Relaxed structures: PbSn2SSe2

In PbSn2SSe2, one Pb atom in 4 was replaced by In, Sb or Bi. All runs used one cell of 24 atoms, in which the atoms and the lattice relaxed.

PbSn2SSe2 (P3m1), relaxed in r2SCAN:
{"group": "P3m1", "cell": {"a": 4.229, "c": 10.598}, "sites": [["Pb", "1b", "1/3", "2/3", 0.0032], ["S", "1c", "2/3", "1/3", 0.814], ["Se", "1a", 0, 0, 0.16], ["Se", "1b", "1/3", "2/3", 0.4941], ["Sn", "1a", 0, 0, 0.6818], ["Sn", "1c", "2/3", "1/3", 0.3468]]}

In substituting for Pb in PbSn2SSe2 (P3m1), 1 in 4, relaxed in r2SCAN:
{"group": "P3m1", "cell": {"a": 8.41, "c": 10.548}, "sites": [["In", "1a", 0, 0, 0.0189], ["Pb", "3d", 0.002, 0.501, 0.0169], ["S", "1c", "2/3", "1/3", 0.171], ["S", "3d", 0.168, 0.336, 0.1635], ["Se", "1a", 0, 0, 0.4929], ["Se", "1b", "1/3", "2/3", 0.8269], ["Se", "3d", 0.3286, 0.1643, 0.8226], ["Se", "3d", 0.5011, 0.0023, 0.4864], ["Sn", "1b", "1/3", "2/3", 0.326], ["Sn", "1c", "2/3", "1/3", 0.6723], ["Sn", "3d", 0.1652, 0.3304, 0.6714], ["Sn", "3d", 0.3369, 0.1685, 0.3365]]}

In substituting for Pb in PbSn2SSe2 (P3m1), 1 in 4, relaxed in PBEsol:
{"group": "P3m1", "cell": {"a": 8.303, "c": 10.339}, "sites": [["In", "1a", 0, 0, 0.0116], ["Pb", "3d", 0.0006, 0.5003, 0.009], ["S", "1c", "2/3", "1/3", 0.1739], ["S", "3d", 0.1649, 0.3299, 0.1725], ["Se", "1a", 0, 0, 0.4949], ["Se", "1b", "1/3", "2/3", 0.8297], ["Se", "3d", 0.3294, 0.1647, 0.8314], ["Se", "3d", 0.5001, 0.0003, 0.4947], ["Sn", "1b", "1/3", "2/3", 0.3249], ["Sn", "1c", "2/3", "1/3", 0.6713], ["Sn", "3d", 0.1667, 0.3333, 0.6629], ["Sn", "3d", 0.3332, 0.1666, 0.3274]]}

Sb substituting for Pb in PbSn2SSe2 (P3m1), 1 in 4, relaxed in r2SCAN:
24
Lattice="8.5836 0 0 -4.2918 7.4255 0.002 0 0.0028 10.3554" pbc="T T T"
Pb 4.277 0.054 0.147
Pb 2.177 3.695 0.144
Pb 6.378 3.695 0.144
Sb 8.569 0.005 0.314
S -0.014 2.178 1.661
S 4.277 2.482 1.681
S -2.425 6.341 1.661
S 2.396 6.341 1.661
Sn 2.097 1.227 3.479
Sn 6.458 1.227 3.479
Sn 4.277 4.993 3.479
Sn -0.014 4.957 3.574
Se 8.569 0.007 5.062
Se -2.05 3.778 5.077
Se 2.021 3.778 5.077
Se -0.014 7.307 5.079
Sn -0.014 2.516 6.951
Sn -2.127 6.181 6.953
Sn 2.098 6.181 6.953
Sn 4.277 2.483 7.058
Se -0.014 4.958 8.521
Se 2.21 1.286 8.592
Se 6.345 1.286 8.592
Se 4.277 4.87 8.593

Sb substituting for Pb in PbSn2SSe2 (P3m1), 1 in 4, relaxed in PBEsol:
24
Lattice="8.4488 0 0 -4.2244 7.3158 0.0006 0 0.0008 10.1236" pbc="T T T"
Pb 4.21 0.002 0.123
Pb 2.095 3.664 0.123
Pb 6.325 3.664 0.123
Sb 8.435 0.005 0.218
S -0.014 2.234 1.651
S -2.309 6.207 1.653
S 2.28 6.207 1.653
S 4.21 2.442 1.77
Sn 2.106 1.229 3.345
Sn 6.315 1.229 3.345
Sn 4.21 4.875 3.345
Sn -0.014 4.882 3.419
Se 8.435 0.004 5.028
Se -2.079 3.69 4.988
Se 2.051 3.69 4.988
Se -0.014 7.267 4.987
Sn -0.014 2.432 6.754
Sn 4.21 2.444 6.844
Sn -2.137 6.107 6.753
Sn 2.109 6.107 6.753
Se 2.096 1.224 8.437
Se 6.325 1.224 8.437
Se -0.014 4.882 8.416
Se 4.21 4.886 8.437

Bi substituting for Pb in PbSn2SSe2 (P3m1), 1 in 4, relaxed in r2SCAN:
{"group": "P3m1", "cell": {"a": 8.576, "c": 10.304}, "sites": [["Bi", "1a", 0, 0, 0.0162], ["Pb", "3d", 0.5019, 0.0038, 0.0136], ["S", "1c", "2/3", "1/3", 0.1656], ["S", "3d", 0.1533, 0.3067, 0.1621], ["Se", "1a", 0, 0, 0.4897], ["Se", "1b", "1/3", "2/3", 0.8248], ["Se", "3d", 0.0105, 0.5052, 0.491], ["Se", "3d", 0.3385, 0.1693, 0.829], ["Sn", "1b", "1/3", "2/3", 0.3438], ["Sn", "1c", "2/3", "1/3", 0.6758], ["Sn", "3d", 0.1688, 0.3376, 0.6676], ["Sn", "3d", 0.3284, 0.1642, 0.3314]]}

Bi substituting for Pb in PbSn2SSe2 (P3m1), 1 in 4, relaxed in PBEsol:
{"group": "P3m1", "cell": {"a": 8.452, "c": 10.128}, "sites": [["Bi", "1a", 0, 0, 0.0093], ["Pb", "3d", 0.0001, 0.5001, 0.0101], ["S", "1c", "2/3", "1/3", 0.1748], ["S", "3d", 0.1607, 0.3214, 0.1695], ["Se", "1a", 0, 0, 0.4958], ["Se", "1b", "1/3", "2/3", 0.8308], ["Se", "3d", 0.002, 0.501, 0.495], ["Se", "3d", 0.3294, 0.1647, 0.8339], ["Sn", "1b", "1/3", "2/3", 0.33], ["Sn", "1c", "2/3", "1/3", 0.6622], ["Sn", "3d", 0.1668, 0.3335, 0.6635], ["Sn", "3d", 0.3328, 0.1664, 0.327]]}
